C6H5FN2S2 (P21/c)

C6H5FN2S2 was derived from C6H5FN2O2 (P21/c) by replacing O by S.

Method
VASP relaxed the cell in HSE06+D3, with PBE PAW potentials (H, C, N, F, S), a 520 eV cutoff, Gaussian smearing of 0.02 eV, 25% exact exchange screened at 0.2 1/Å, and energies, forces and stresses corrected to twice the k-points along each axis by r2SCAN's change. A copy was also relaxed with r2SCAN+D3(BJ) (our DFT code).

Computing times, on virtual CPUs of a shared AMD EPYC server
Method | k-points | One run
HSE06+D3 (VASP) | 3×1×2 | not given
r2SCAN+D3(BJ) (our DFT code) | 6×2×5 | 3.6 min on 2 CPUs
MVS (VASP) | 6×2×5 | not given
r2SCAN (our DFT code) | 6×2×5 | 2.7 min on 4 CPUs
DD-r2SCANH (our DFT code) | 2×1×2 | 2.3 min on 2 CPUs
One run is the wall time to compute the 64-atom cell from scratch, at fixed geometry with those k-points, plus any analysis of its bands, orbitals and charges, which differs between methods. One run of DD-r2SCANH (our DFT code) leaves out the run for its permittivity. Semilocal runs correct the energies, forces and stresses of HSE06+D3 (VASP) for a coarse k-mesh, and a single run's time leaves them out.

An atom moved by 1.2 Å as the cell relaxed, so its bonds may not be those that it was built with. The formation energy's elemental references include diamond-cubic C and the S8 molecule. HSE06+D3 (VASP): In tests on layered crystals, this functional mostly had a layer's own lattice within 1%, but put the layers 2 to 3% too far apart. The HSE06+D3 k-mesh is coarse, which can put its gap about 0.05 eV off.

Structure
Monoclinic, P21/c (No. 14), with a = 5.840 Å, b = 17.704 Å, c = 7.374 Å, β = 101.1°
H 4e (0.621, 0.4364, 0.055), 4e (0.540, 0.4535, 0.271), 4e (0.205, 0.2834, 0.491), 4e (0.006, 0.1622, 0.420), 4e (0.598, 0.1613, 0.234)
C 4e (0.546, 0.4109, 0.165), 4e (0.685, 0.3429, 0.245), 4e (0.089, 0.8488, 0.149), 4e (0.028, 0.2823, 0.412), 4e (0.083, 0.7140, 0.128), 4e (0.693, 0.2139, 0.268)
N 4e (0.581, 0.2765, 0.205), 4e (0.030, 0.4180, 0.403)
S 4e (0.027, 0.4956, 0.270), 4e (0.178, 0.0690, 0.121)
F 4e (0.318, 0.3910, 0.089)

Properties
Property | HSE06+D3 | r2SCAN+D3(BJ)
Band gap (eV) | 3.86 | 2.75
Formation energy (eV/atom) | n/a | −0.081
Volume per atom (Å³) | 11.69 | 10.97
Harmonic-mean electron mass (m_e) | 2.505 | n/a

In HSE06+D3 the gap is indirect. The hybrid DD-r2SCANH in our DFT code disagrees on the band gap, giving 5.31 eV.

Stability
At 0 K, rVV10 in our DFT code finds no imaginary vibration at the zone centre.